Computed properties of CuAgSn (R-3m)

This crystal was derived from CuInSn (R-3m) by replacing In by Ag.

Structure relaxed by r2SCAN in our DFT code. Relaxed separately: the hybrid HSE06 (our DFT code).

Computing times, on virtual CPUs of a shared AMD EPYC server
Method | k-points | One run
r2SCAN (our DFT code) | 10×10×10 | 79 s on 1 CPU
r2SCAN+SOC (our DFT code) | 10×10×10 | 1.9 min on 2 CPUs
HSE03 (our DFT code) | 8×8×8 | 40 s on 8 CPUs
HSE06 (our DFT code) | 8×8×8 | 44 s on 8 CPUs
One run is the wall time to compute the 6-atom cell from scratch, at fixed geometry with those k-points, plus any analysis of its bands, orbitals and charges, which differs between methods.

The plasma energy is the unscreened one, from the bands' slopes on the Fermi surface, which was sampled on a fine grid of its own, and not on the k-mesh. It is not the plasmon's energy, which is shifted by transitions between bands. Among metals that have been measured, Drude fits to optical data mostly come within 10% of such values for simple and noble metals. They are up to about 40% lower for transition metals and their compounds, and lower still for strongly correlated ones. The mean over directions is a root mean square, and can be far from the value in any one direction: here the values in the basal plane and along c differ by a factor of up to 1.6. The resistivity is only the part that phonons cause in a perfect, ordered crystal, by the Boltzmann equation with harmonic phonons and no thermal expansion. In tests, half of 74 compounds measured 1.1 to 2 times r2SCAN's value, or 1.2 to 2.1 times PBEsol's, in part from their defects. A quarter measured more, carbides often several times as much, and a few about a third less than was computed. The mean over directions is the inverse of the mean conductivity, and is near a polycrystal's value. HSE06 tends to make a metal's bands too wide and its moments too large, so a GGA is often nearer to measurement.

The crystal is trigonal (R-3m). Its primitive cell in fractional coordinates:
a, b, c = 4.432, 4.432, 7.265 Å; α, β, γ = 90°, 107.76°, 120°
Cu 0.4836 0.2418 0.7254
Cu 0.5164 0.7582 0.2746
Ag 0.7423 0.3711 0.1134
Ag 0.2577 0.6289 0.8866
Sn 0.2196 0.1098 0.3293
Sn 0.7804 0.8902 0.6706

Property | r2SCAN | HSE06
Formation energy (eV/atom) | 0.106 | 0.075
Volume per atom (Å³) | 19.28 | 19.60
Resistivity from phonons at 300 K (mean over directions), in μΩ cm | 10.41 | n/a
Drude plasma energy (mean over directions), in eV | 6.41 | n/a

It has no band gap in r2SCAN. It has none in HSE03 or HSE06 either. GAM in the program VASP disagrees on the volume per atom, giving 21.52 Å³.

At 0 K, r2SCAN finds no imaginary vibration in a supercell of 384 atoms. In r2SCAN it is unstable against its elements.